Relaxed structures: Sn3SiGe4

A uniaxial stress strained Sn3SiGe4 along [001]. Positive strain is tensile. Indices refer to the conventional cell of the ordered crystal (Cm). The atoms and the rest of the lattice relaxed, so that the only stress is the imposed one.

Sn3SiGe4 (Cm), -3% uniaxial strain along [001], relaxed in r2SCAN:
{"group": "Cm", "cell": {"a": 14.207, "b": 4.268, "c": 7.126, "beta": 100.09}, "sites": [["Ge", "2a", 0.007, 0.5, 0.4999], ["Ge", "2a", 0.1837, 0.5, 0.5633], ["Ge", "2a", 0.2408, 0, 0.7467], ["Ge", "2a", 0.2446, 0.5, 0.2471], ["Si", "2a", 0.1968, 0, 0.0667], ["Sn", "2a", 0.0129, 0, 0.0016], ["Sn", "2a", 0.4299, 0, 0.8004], ["Sn", "2a", 0.4344, 0.5, 0.3243]]}

Sn3SiGe4 (Cm), -3% uniaxial strain along [001], relaxed in PBEsol:
{"group": "Cm", "cell": {"a": 14.209, "b": 4.256, "c": 7.104, "beta": 100.12}, "sites": [["Ge", "2a", 0.0074, 0.5, 0.4996], ["Ge", "2a", 0.184, 0.5, 0.5637], ["Ge", "2a", 0.2405, 0, 0.7468], ["Ge", "2a", 0.2442, 0.5, 0.2468], ["Si", "2a", 0.1972, 0, 0.0675], ["Sn", "2a", 0.0137, 0, 0.0016], ["Sn", "2a", 0.4292, 0, 0.8001], ["Sn", "2a", 0.4337, 0.5, 0.3239]]}

Sn3SiGe4 (Cm), -3% uniaxial strain along [001], relaxed in HSE06:
{"group": "Cm", "cell": {"a": 14.194, "b": 4.27, "c": 7.121, "beta": 100.18}, "sites": [["Ge", "2a", 0.0067, 0.5, 0.4999], ["Ge", "2a", 0.184, 0.5, 0.5632], ["Ge", "2a", 0.2409, 0, 0.747], ["Ge", "2a", 0.2445, 0.5, 0.2471], ["Si", "2a", 0.1967, 0, 0.0666], ["Sn", "2a", 0.0127, 0, 0.0015], ["Sn", "2a", 0.4301, 0, 0.8008], ["Sn", "2a", 0.4344, 0.5, 0.3239]]}

Sn3SiGe4 (Cm), -1.5% uniaxial strain along [001], relaxed in r2SCAN:
{"group": "Cm", "cell": {"a": 14.17, "b": 4.243, "c": 7.237, "beta": 99.99}, "sites": [["Ge", "2a", 0.0068, 0.5, 0.5012], ["Ge", "2a", 0.1839, 0.5, 0.5627], ["Ge", "2a", 0.2409, 0, 0.7476], ["Ge", "2a", 0.2444, 0.5, 0.2474], ["Si", "2a", 0.1967, 0, 0.0658], ["Sn", "2a", 0.0122, 0, 0.0031], ["Sn", "2a", 0.4304, 0, 0.7989], ["Sn", "2a", 0.4347, 0.5, 0.3234]]}

Sn3SiGe4 (Cm), -1.5% uniaxial strain along [001], relaxed in PBEsol:
{"group": "Cm", "cell": {"a": 14.171, "b": 4.227, "c": 7.214, "beta": 99.93}, "sites": [["Ge", "2a", 0.0073, 0.5, 0.501], ["Ge", "2a", 0.1842, 0.5, 0.5629], ["Ge", "2a", 0.2405, 0, 0.7476], ["Ge", "2a", 0.2441, 0.5, 0.2472], ["Si", "2a", 0.1971, 0, 0.0663], ["Sn", "2a", 0.013, 0, 0.0034], ["Sn", "2a", 0.4297, 0, 0.7986], ["Sn", "2a", 0.434, 0.5, 0.3231]]}

Sn3SiGe4 (Cm), -1.5% uniaxial strain along [001], relaxed in HSE06:
{"group": "Cm", "cell": {"a": 14.158, "b": 4.246, "c": 7.232, "beta": 100.07}, "sites": [["Ge", "2a", 0.0066, 0.5, 0.5011], ["Ge", "2a", 0.1843, 0.5, 0.5627], ["Ge", "2a", 0.2408, 0, 0.7477], ["Ge", "2a", 0.2443, 0.5, 0.2472], ["Si", "2a", 0.1967, 0, 0.0658], ["Sn", "2a", 0.0121, 0, 0.0029], ["Sn", "2a", 0.4305, 0, 0.7994], ["Sn", "2a", 0.4347, 0.5, 0.3231]]}

Sn3SiGe4 (Cm), +1.5% uniaxial strain along [001], relaxed in r2SCAN:
{"group": "Cm", "cell": {"a": 14.103, "b": 4.201, "c": 7.457, "beta": 99.84}, "sites": [["Ge", "2a", 0.2559, 0, 0.7525], ["Ge", "2a", 0.2593, 0.5, 0.251], ["Ge", "2a", 0.3156, 0, 0.438], ["Ge", "2a", 0.4936, 0, 0.4969], ["Si", "2a", 0.3033, 0.5, 0.9356], ["Sn", "2a", 0.0646, 0, 0.678], ["Sn", "2a", 0.0688, 0.5, 0.2034], ["Sn", "2a", 0.4889, 0.5, 0.9947]]}

Sn3SiGe4 (Cm), +1.5% uniaxial strain along [001], relaxed in PBEsol:
{"group": "Cm", "cell": {"a": 14.097, "b": 4.178, "c": 7.433, "beta": 99.75}, "sites": [["Ge", "2a", 0.2563, 0, 0.7526], ["Ge", "2a", 0.2597, 0.5, 0.2508], ["Ge", "2a", 0.3152, 0, 0.4381], ["Ge", "2a", 0.4931, 0, 0.4968], ["Si", "2a", 0.3028, 0.5, 0.9355], ["Sn", "2a", 0.0654, 0, 0.6783], ["Sn", "2a", 0.0695, 0.5, 0.204], ["Sn", "2a", 0.4881, 0.5, 0.9939]]}

Sn3SiGe4 (Cm), +1.5% uniaxial strain along [001], relaxed in HSE06:
{"group": "Cm", "cell": {"a": 14.087, "b": 4.205, "c": 7.452, "beta": 99.85}, "sites": [["Ge", "2a", 0.256, 0, 0.7526], ["Ge", "2a", 0.2593, 0.5, 0.251], ["Ge", "2a", 0.3152, 0, 0.438], ["Ge", "2a", 0.4938, 0, 0.497], ["Si", "2a", 0.3033, 0.5, 0.9355], ["Sn", "2a", 0.0647, 0, 0.6783], ["Sn", "2a", 0.0686, 0.5, 0.203], ["Sn", "2a", 0.4889, 0.5, 0.9946]]}

Sn3SiGe4 (Cm), +3% uniaxial strain along [001], relaxed in r2SCAN:
{"group": "Cm", "cell": {"a": 14.07, "b": 4.184, "c": 7.567, "beta": 99.78}, "sites": [["Ge", "2a", 0.256, 0, 0.7527], ["Ge", "2a", 0.2595, 0.5, 0.2505], ["Ge", "2a", 0.3154, 0, 0.438], ["Ge", "2a", 0.4938, 0, 0.4961], ["Si", "2a", 0.3032, 0.5, 0.9359], ["Sn", "2a", 0.0643, 0, 0.6785], ["Sn", "2a", 0.0684, 0.5, 0.2044], ["Sn", "2a", 0.4894, 0.5, 0.9937]]}

Sn3SiGe4 (Cm), +3% uniaxial strain along [001], relaxed in PBEsol:
{"group": "Cm", "cell": {"a": 14.063, "b": 4.155, "c": 7.543, "beta": 99.69}, "sites": [["Ge", "2a", 0.2566, 0, 0.7525], ["Ge", "2a", 0.2599, 0.5, 0.25], ["Ge", "2a", 0.3149, 0, 0.4383], ["Ge", "2a", 0.4932, 0, 0.496], ["Si", "2a", 0.3027, 0.5, 0.9361], ["Sn", "2a", 0.0651, 0, 0.679], ["Sn", "2a", 0.0692, 0.5, 0.2054], ["Sn", "2a", 0.4885, 0.5, 0.9927]]}

Sn3SiGe4 (Cm), +3% uniaxial strain along [001], relaxed in HSE06:
{"group": "Cm", "cell": {"a": 14.051, "b": 4.19, "c": 7.562, "beta": 99.79}, "sites": [["Ge", "2a", 0.2562, 0, 0.7527], ["Ge", "2a", 0.2594, 0.5, 0.2505], ["Ge", "2a", 0.315, 0, 0.4381], ["Ge", "2a", 0.4941, 0, 0.4963], ["Si", "2a", 0.3033, 0.5, 0.9358], ["Sn", "2a", 0.0643, 0, 0.6788], ["Sn", "2a", 0.0682, 0.5, 0.2039], ["Sn", "2a", 0.4895, 0.5, 0.9938]]}

Sn3SiGe4 (Cm), +3% uniaxial strain along [001], other dimensions held, relaxed in r2SCAN:
{"group": "Cm", "cell": {"a": 14.149, "b": 4.221, "c": 7.567, "beta": 100.2}, "sites": [["Ge", "2a", 0.2559, 0, 0.7526], ["Ge", "2a", 0.2593, 0.5, 0.2504], ["Ge", "2a", 0.3156, 0, 0.4377], ["Ge", "2a", 0.494, 0, 0.4964], ["Si", "2a", 0.3035, 0.5, 0.9358], ["Sn", "2a", 0.0642, 0, 0.6786], ["Sn", "2a", 0.0682, 0.5, 0.2042], ["Sn", "2a", 0.4894, 0.5, 0.9942]]}

Sn3SiGe4 (Cm), +3% uniaxial strain along [001], other dimensions held, relaxed in PBEsol:
{"group": "Cm", "cell": {"a": 14.145, "b": 4.202, "c": 7.543, "beta": 100.12}, "sites": [["Ge", "2a", 0.2564, 0, 0.7526], ["Ge", "2a", 0.2596, 0.5, 0.2501], ["Ge", "2a", 0.3151, 0, 0.438], ["Ge", "2a", 0.4935, 0, 0.4963], ["Si", "2a", 0.303, 0.5, 0.936], ["Sn", "2a", 0.0649, 0, 0.6789], ["Sn", "2a", 0.0689, 0.5, 0.2047], ["Sn", "2a", 0.4887, 0.5, 0.9934]]}

Sn3SiGe4 (Cm), +3% uniaxial strain along [001], other dimensions held, relaxed in HSE06:
{"group": "Cm", "cell": {"a": 14.134, "b": 4.226, "c": 7.562, "beta": 100.24}, "sites": [["Ge", "2a", 0.2561, 0, 0.7527], ["Ge", "2a", 0.2592, 0.5, 0.2505], ["Ge", "2a", 0.3152, 0, 0.4379], ["Ge", "2a", 0.4942, 0, 0.4965], ["Si", "2a", 0.3035, 0.5, 0.9358], ["Sn", "2a", 0.0642, 0, 0.6789], ["Sn", "2a", 0.0681, 0.5, 0.2037], ["Sn", "2a", 0.4896, 0.5, 0.9941]]}
